V9Co4NiSi8 (Immm)

The starting structure is that of Sc9Ni5Ge8 (Immm), with Sc replaced by V, Ge replaced by Si, and the Ni on one of its sites replaced by Co.

Method
VASP relaxed the atoms and the lattice in PBE, with PBE PAW potentials (Si, V_pv, Co, Ni_pv), a 520 eV cutoff, Gaussian smearing of 0.1 eV and 8×8×8 k-points along the computed cell's own vectors. The spins are collinear and spin–orbit coupling is left out, so no moment has an orbital part. An atom's moment is the part within a sphere round it, so the atoms' moments needn't add up to the cell's.

Computing times, on virtual CPUs of a shared Intel Xeon server
Method | k-points | Work | Runs | Total CPU time
PBE (VASP) | 8×8×8 | 1 cell of 22 atoms, relaxed | 4 | 17 h
A total includes any relaxation, mostly from another method's geometry, and further runs for band edges, spin states, other properties or references, whose cells and meshes can differ.

The PBE formation energy is against the pure elements, each relaxed by the same method, and has no fitted corrections. In a test on known compounds, such values lay typically 0.05 eV per atom from measured enthalpies, and over 0.18 in one case of ten. It doesn't show whether the crystal is stable against other compounds.

Structure
The crystal is orthorhombic (Immm). Its 22-atom cell in fractional coordinates:
a, b, c = 3.527, 8.401, 10.422 Å; α, β, γ = 113.77°, 99.74°, 90°
Si 0.6847 0.0478 0.3695
Si 0 0.1881 0
Si 0.1308 0.6308 0.2617
Si 0.3153 0.6784 0.6305
Si 0 0.8119 0
Si 0.3153 0.9522 0.6305
Si 0.8692 0.3692 0.7383
Si 0.6847 0.3216 0.3695
V 0.5803 0.3916 0.1606
V 0.2688 0.2688 0.5376
V 0.5803 0.769 0.1606
V 0.8886 0.8886 0.7772
V 0.4197 0.6084 0.8394
V 0.4197 0.231 0.8394
V 0.1114 0.1114 0.2228
V 0.7312 0.7312 0.4624
V 0 0.5 0
Co 0.2005 0.4814 0.4009
Co 0.7995 0.5186 0.5991
Co 0.2005 0.9196 0.4009
Co 0.7995 0.0804 0.5991
Ni 0.5 0 0

Spin moments in μB, in the same order of atoms:
PBE: 0.00 0.00 0.00 0.00 0.00 0.00 0.00 0.00 0.00 0.00 0.00 0.00 0.00 0.00 0.00 0.00 0.00 0.00 0.00 0.00 0.00 0.00

Results
Net spin moment of the 22-atom cell: PBE gives 0.00 μB
Formation energy: PBE gives −0.505 eV/atom
Volume: PBE gives 12.62 Å³ per atom

In PBE the state given has no atom with a moment of 0.1 μB or more, and no gap or one of under 0.1 eV. Its spins started with sizes of 2.5 μB on V, 2.5 μB on Co and 1.5 μB on Ni. The crystal was first relaxed from a start with parallel spins, and two other patterns of signs were then tried at that geometry. Both ended with much the same moments as the first. An order that wasn't tried may lie lower. The relaxation kept the symmetry of the atoms and their starting spins. Any distortions of under 0.02 Å were then averaged out.